Relaxed structures: TiAu

In TiAu, one Ti atom in 16 was replaced by Zr or Nb. All runs used one cell of 32 atoms, in which the atoms and the lattice relaxed.

TiAu (P4/nmm), relaxed in PBE (VASP):
{"group": "P4/nmm", "origin": 2, "cell": {"a": 3.347, "c": 6.114}, "sites": [["Au", "2c", 0.25, 0.25, 0.6405], ["Ti", "2c", 0.25, 0.25, 0.1344]]}

Zr substituting for Ti in TiAu (P4/nmm), 1 in 16, relaxed in PBE (VASP):
{"group": "I4mm", "cell": {"a": 9.511, "c": 12.256}, "sites": [["Au", "2a", 0, 0, 0.3045], ["Au", "2a", 0, 0, 0.8055], ["Au", "4b", 0, 0.5, 0.3037], ["Au", "8c", 0.2498, 0.2498, 0.3049], ["Au", "8d", 0, 0.25, 0.9455], ["Au", "8d", 0, 0.2571, 0.4431], ["Ti", "2a", 0, 0, 0.0574], ["Ti", "4b", 0, 0.5, 0.0588], ["Ti", "8c", 0.2494, 0.2494, 0.0582], ["Ti", "8d", 0, 0.2494, 0.1923], ["Ti", "8d", 0, 0.2527, 0.6943], ["Zr", "2a", 0, 0, 0.5545]]}

Nb substituting for Ti in TiAu (P4/nmm), 1 in 16, relaxed in PBE (VASP):
{"group": "I4mm", "cell": {"a": 9.477, "c": 12.231}, "sites": [["Au", "2a", 0, 0, 0.306], ["Au", "2a", 0, 0, 0.807], ["Au", "4b", 0, 0.5, 0.3043], ["Au", "8c", 0.2495, 0.2495, 0.8047], ["Au", "8d", 0, 0.2503, 0.9453], ["Au", "8d", 0, 0.2528, 0.4436], ["Nb", "2a", 0, 0, 0.5592], ["Ti", "2a", 0, 0, 0.058], ["Ti", "4b", 0, 0.5, 0.0581], ["Ti", "8c", 0.2492, 0.2492, 0.0576], ["Ti", "8d", 0, 0.2498, 0.1925], ["Ti", "8d", 0, 0.2499, 0.6924]]}
